ScInSnF6 (P3)

The starting structure is a calculated one from the Alexandria database (agm005096795).

How was it computed?
We optimised the atoms and lattice with plane-wave rVV10 in our DFT code, keeping the symmetry. We then ran the hybrid HSE06 (VASP) and the hybrid HSE12s (VASP) on the result.

Computing times, on virtual CPUs of a shared AMD EPYC server
Method | k-points | One run
rVV10 (our DFT code) | 5×5×6 | 32 s on 1 CPU
r2SCAN+rVV10 (our DFT code) | 5×5×6 | 29 s on 1 CPU
v2-sregTM (VASP) | 5×5×6 | not given
HSE12s (VASP) | 3×3×3 | not given
HSE06 (VASP) | 3×3×3 | not given
One run is the wall time to compute the 9-atom cell from scratch, at fixed geometry with those k-points, plus any analysis of its bands, orbitals and charges, which differs between methods.

HSE12s is a refit of the screened hybrid HSE06, with more exact exchange of half the range. The geometry comes from the rVV10 functional, which tends to make lattice constants too large, by up to about 3%.

Where are the atoms?
The crystal is trigonal (P3). Its primitive cell in POSCAR format:
ScInSnF6
1.0
6.0364 0 0
-3.0182 5.2277 0
0 0 4.8637
F Sc In Sn
6 1 1 1
Direct
0.0857 0.7729 0.7882
0.2271 0.3128 0.7882
0.6872 0.9143 0.7882
0.3416 0.1259 0.2267
0.8741 0.2157 0.2267
0.7843 0.6584 0.2267
0 0 0.0136
0.3333 0.6667 0.4385
0.6667 0.3333 0.9227

Sc has 6 F at 2.01 to 2.08 Å; In has 6 F at 2.55 to 2.93 Å; Sn has 6 F at 2.27 to 2.68 Å.

What does the calculation predict?
Property | Method and value
Band gap (eV) | rVV10 gives 3.32, HSE06 gives 4.29, HSE12s gives 4.17
Formation energy (eV/atom) | rVV10 gives −2.983
Volume per atom (Å³) | rVV10 gives 17.05
Bulk modulus (GPa) | rVV10 gives 20
Harmonic-mean electron mass (m_e) | rVV10 gives 0.784
Harmonic-mean hole mass (m_e) | rVV10 gives 3.72
Shear modulus (GPa) | rVV10 gives 11
Highest TO phonon at Γ (cm⁻¹) | rVV10 gives 477

In rVV10 the gap is indirect; the valence edge is mainly In s and F p. Local-orbital vdW-DF-C09 in the program SIESTA disagrees on the volume per atom, giving 15.74 Å³.

What is known of its stability?
At 0 K, rVV10 finds no imaginary vibration at the zone centre. r2SCAN+rVV10 in our DFT code relaxes the crystal into a higher symmetry, or very nearly so.